Relaxed structures: TaTiNb4Si4

In TaTiNb4Si4, a fraction x of the Nb atoms was replaced by Hf. Every composition used one cell of 10 atoms with 4 of these sites, and the atoms and the lattice relaxed.

TaTiNb4Si4 (P4/m), relaxed in SCAN+rVV10 (VASP):
{"group": "P4/m", "cell": {"a": 6.664, "c": 3.486}, "sites": [["Nb", "4k", 0.1715, 0.6742, 0.5], ["Si", "4j", 0.1299, 0.375, 0], ["Ta", "1a", 0, 0, 0], ["Ti", "1c", 0.5, 0.5, 0]]}

TaTiNb4Si4 (P4/m), relaxed in r2SCAN+D3(BJ) (our DFT code):
{"group": "P4/m", "cell": {"a": 6.654, "c": 3.48}, "sites": [["Nb", "4k", 0.1715, 0.6735, 0.5], ["Si", "4j", 0.1298, 0.3753, 0], ["Ta", "1a", 0, 0, 0], ["Ti", "1c", 0.5, 0.5, 0]]}

TaTiHfNb3Si4 (Pm), relaxed in PBEsol (our DFT code):
{"group": "Pm", "cell": {"a": 6.689, "b": 3.507, "c": 6.696, "beta": 90.41}, "sites": [["Hf", "1b", 0.8281, 0.5, 0.6733], ["Nb", "1b", 0.1728, 0.5, 0.324], ["Nb", "1b", 0.3253, 0.5, 0.8318], ["Nb", "1b", 0.6711, 0.5, 0.1718], ["Si", "1a", 0.1333, 0, 0.6237], ["Si", "1a", 0.3751, 0, 0.131], ["Si", "1a", 0.6214, 0, 0.8735], ["Si", "1a", 0.8712, 0, 0.3718], ["Ta", "1a", 0.001, 0, 0.9999], ["Ti", "1a", 0.5007, 0, 0.4992]]}

TaTiHfNb3Si4 (Pm), relaxed in r2SCAN+D3(BJ) (our DFT code):
{"group": "Pm", "cell": {"a": 6.686, "b": 3.515, "c": 6.691, "beta": 90.36}, "sites": [["Hf", "1b", 0.8278, 0.5, 0.6734], ["Nb", "1b", 0.1733, 0.5, 0.3238], ["Nb", "1b", 0.3251, 0.5, 0.831], ["Nb", "1b", 0.6714, 0.5, 0.1724], ["Si", "1a", 0.1322, 0, 0.6234], ["Si", "1a", 0.3755, 0, 0.1301], ["Si", "1a", 0.6212, 0, 0.8741], ["Si", "1a", 0.8719, 0, 0.3725], ["Ta", "1a", 0.0011, 0, 0], ["Ti", "1a", 0.5005, 0, 0.4991]]}

TaTiHf2Nb2Si4 (P2/m), relaxed in PBEsol (our DFT code):
{"group": "P2/m", "cell": {"a": 6.717, "b": 3.547, "c": 6.733, "beta": 90.74}, "sites": [["Hf", "2n", 0.1732, 0.5, 0.3248], ["Nb", "2n", 0.3268, 0.5, 0.8319], ["Si", "2m", 0.1313, 0, 0.6271], ["Si", "2m", 0.3786, 0, 0.1277], ["Ta", "1a", 0, 0, 0], ["Ti", "1g", 0.5, 0, 0.5]]}

TaTiHf2Nb2Si4 (P2/m), relaxed in SCAN+rVV10 (VASP):
{"group": "P2/m", "cell": {"a": 6.72, "b": 3.559, "c": 6.722, "beta": 90.64}, "sites": [["Hf", "2n", 0.1724, 0.5, 0.3229], ["Nb", "2n", 0.3264, 0.5, 0.831], ["Si", "2m", 0.1305, 0, 0.6263], ["Si", "2m", 0.3784, 0, 0.1272], ["Ta", "1a", 0, 0, 0], ["Ti", "1g", 0.5, 0, 0.5]]}

TaTiHf2Nb2Si4 (P2/m), relaxed in r2SCAN+D3(BJ) (our DFT code):
{"group": "P2/m", "cell": {"a": 6.716, "b": 3.555, "c": 6.731, "beta": 90.63}, "sites": [["Hf", "2n", 0.1734, 0.5, 0.3249], ["Nb", "2n", 0.3266, 0.5, 0.8314], ["Si", "2m", 0.1304, 0, 0.6266], ["Si", "2m", 0.3788, 0, 0.127], ["Ta", "1a", 0, 0, 0], ["Ti", "1g", 0.5, 0, 0.5]]}

TaTiHf2Nb2Si4 (P2/m), relaxed in HSE03 (our DFT code):
{"group": "P2/m", "cell": {"a": 6.733, "b": 3.578, "c": 6.751, "beta": 90.59}, "sites": [["Hf", "2n", 0.1736, 0.5, 0.3252], ["Nb", "2n", 0.327, 0.5, 0.8317], ["Si", "2m", 0.1313, 0, 0.6275], ["Si", "2m", 0.3789, 0, 0.1272], ["Ta", "1a", 0, 0, 0], ["Ti", "1g", 0.5, 0, 0.5]]}

TaTiHf2Nb2Si4 (P2/m), relaxed in HSE06 (our DFT code):
{"group": "P2/m", "cell": {"a": 6.728, "b": 3.576, "c": 6.746, "beta": 90.55}, "sites": [["Hf", "2n", 0.1736, 0.5, 0.3253], ["Nb", "2n", 0.3269, 0.5, 0.8318], ["Si", "2m", 0.1313, 0, 0.6276], ["Si", "2m", 0.3789, 0, 0.1273], ["Ta", "1a", 0, 0, 0], ["Ti", "1g", 0.5, 0, 0.5]]}

TaTiHf3NbSi4 (Pm), relaxed in PBEsol (our DFT code):
{"group": "Pm", "cell": {"a": 6.744, "b": 3.6, "c": 6.755, "beta": 90.4}, "sites": [["Hf", "1b", 0.1708, 0.5, 0.3226], ["Hf", "1b", 0.3258, 0.5, 0.8301], ["Hf", "1b", 0.8255, 0.5, 0.6742], ["Nb", "1b", 0.6759, 0.5, 0.17], ["Si", "1a", 0.127, 0, 0.623], ["Si", "1a", 0.3806, 0, 0.1315], ["Si", "1a", 0.6257, 0, 0.8752], ["Si", "1a", 0.8675, 0, 0.3721], ["Ta", "1a", 0.0005, 0, 0.0004], ["Ti", "1a", 0.5006, 0, 0.5009]]}

TaTiHf3NbSi4 (Pm), relaxed in r2SCAN+D3(BJ) (our DFT code):
{"group": "Pm", "cell": {"a": 6.746, "b": 3.609, "c": 6.755, "beta": 90.36}, "sites": [["Hf", "1b", 0.1712, 0.5, 0.3227], ["Hf", "1b", 0.3259, 0.5, 0.8298], ["Hf", "1b", 0.8255, 0.5, 0.6743], ["Nb", "1b", 0.6758, 0.5, 0.1706], ["Si", "1a", 0.1265, 0, 0.6229], ["Si", "1a", 0.3804, 0, 0.1305], ["Si", "1a", 0.6252, 0, 0.8756], ["Si", "1a", 0.8685, 0, 0.3726], ["Ta", "1a", 0.0002, 0, 0.0005], ["Ti", "1a", 0.5008, 0, 0.5005]]}

TaTiHf4Si4 (P4/m), relaxed in PBEsol (our DFT code):
{"group": "P4/m", "cell": {"a": 6.765, "c": 3.669}, "sites": [["Hf", "4k", 0.1723, 0.6768, 0.5], ["Si", "4j", 0.1283, 0.3762, 0], ["Ta", "1a", 0, 0, 0], ["Ti", "1c", 0.5, 0.5, 0]]}

TaTiHf4Si4 (P4/m), relaxed in SCAN+rVV10 (VASP):
{"group": "P4/m", "cell": {"a": 6.756, "c": 3.682}, "sites": [["Hf", "4k", 0.1717, 0.6784, 0.5], ["Si", "4j", 0.1281, 0.3767, 0], ["Ta", "1a", 0, 0, 0], ["Ti", "1c", 0.5, 0.5, 0]]}

TaTiHf4Si4 (P4/m), relaxed in r2SCAN+D3(BJ) (our DFT code):
{"group": "P4/m", "cell": {"a": 6.769, "c": 3.68}, "sites": [["Hf", "4k", 0.1725, 0.6767, 0.5], ["Si", "4j", 0.1277, 0.3763, 0], ["Ta", "1a", 0, 0, 0], ["Ti", "1c", 0.5, 0.5, 0]]}

TaTiHf4Si4 (P4/m), relaxed in HSE03 (our DFT code):
{"group": "P4/m", "cell": {"a": 6.794, "c": 3.718}, "sites": [["Hf", "4k", 0.1726, 0.6766, 0.5], ["Si", "4j", 0.1282, 0.3758, 0], ["Ta", "1a", 0, 0, 0], ["Ti", "1c", 0.5, 0.5, 0]]}

TaTiHf4Si4 (P4/m), relaxed in HSE06 (our DFT code):
{"group": "P4/m", "cell": {"a": 6.79, "c": 3.716}, "sites": [["Hf", "4k", 0.1726, 0.6766, 0.5], ["Si", "4j", 0.1283, 0.3759, 0], ["Ta", "1a", 0, 0, 0], ["Ti", "1c", 0.5, 0.5, 0]]}
